Relaxed structures: Li3FeN2

One point defect at a time was put into Li3FeN2: Fe vacancy; Li-on-Fe antisite; Fe interstitial. The perfect cell has 24 atoms. Its lattice was held, and the atoms relaxed.

Li3FeN2 (C2/c), spin-polarized, relaxed in PBEsol (VASP):
{"group": "C2/c", "cell": {"a": 6.623, "b": 9.399, "c": 4.612, "beta": 134.14}, "sites": [["Fe", "4e", 0, 0, 0.75], ["Li", "4e", 0, 0.2571, 0.25], ["Li", "4e", 0, 0.2573, 0.75], ["Li", "4e", 0, 0.4999, 0.25], ["N", "8f", 0.2202, 0.1135, 0.7202]]}

A neutral Fe vacancy in Li3FeN2 (C2/c), 24-atom cell, spin-polarized, relaxed in PBEsol (VASP):
23
Lattice="5.266 -2.306 -0.0493 3.1608 2.306 4.2122 -2.1052 -4.612 4.2614" pbc="T T T"
N 3.896 -2.28 0.43
Li 2.205 -1.153 1.09
Li 4.258 -1.153 2.104
Li 4.024 -3.469 2.45
N 2.709 -0.026 2.833
Li 6.298 -1.153 3.111
Li 0.952 -1.103 3.114
Li 1.222 -3.459 3.255
N 4.63 -2.132 3.745
N -0.719 -4.576 3.817
Fe 3.152 -5.683 4.209
Fe 3.153 -1.235 4.207
Fe 3.184 1.153 4.224
N 1.666 -2.125 4.647
Li 5.06 -3.459 5.151
Li 5.366 -1.195 5.293
Li 0.094 -3.417 5.356
N 3.65 -0.036 5.583
N 3.682 -4.786 5.663
Li 2.286 -3.449 5.969
Li 2.062 -1.153 6.32
N 5.758 -2.487 6.974
Li 4.107 -3.509 7.337

A neutral Li-on-Fe antisite in Li3FeN2 (C2/c), 24-atom cell, spin-polarized, relaxed in PBEsol (VASP):
24
Lattice="5.266 -2.306 -0.0493 3.1608 2.306 4.2122 -2.1052 -4.612 4.2614" pbc="T T T"
Li 2.192 -1.153 1.083
Li 4.253 -1.153 2.101
Li 4.168 -3.465 2.171
N 2.637 -4.721 2.774
N 2.69 -0.002 2.823
Li 6.263 -1.153 3.094
Li 1.066 -3.459 3.177
Li 0.957 -1.119 3.163
N 4.604 -2.201 3.738
N -0.697 -4.605 3.802
Fe 3.158 -5.763 4.21
Li 3.155 -3.459 4.209
Fe 3.157 -1.155 4.211
Fe 3.176 1.153 4.22
N 7.038 0.002 4.633
N 1.7 -2.197 4.67
Li 5.236 -3.459 5.237
Li 0.081 -3.411 5.336
Li 5.343 -1.201 5.296
N 3.661 -4.717 5.646
N 3.652 -0.007 5.61
Li 2.151 -3.453 6.253
Li 2.067 -1.153 6.323
Li 4.149 -3.493 7.312
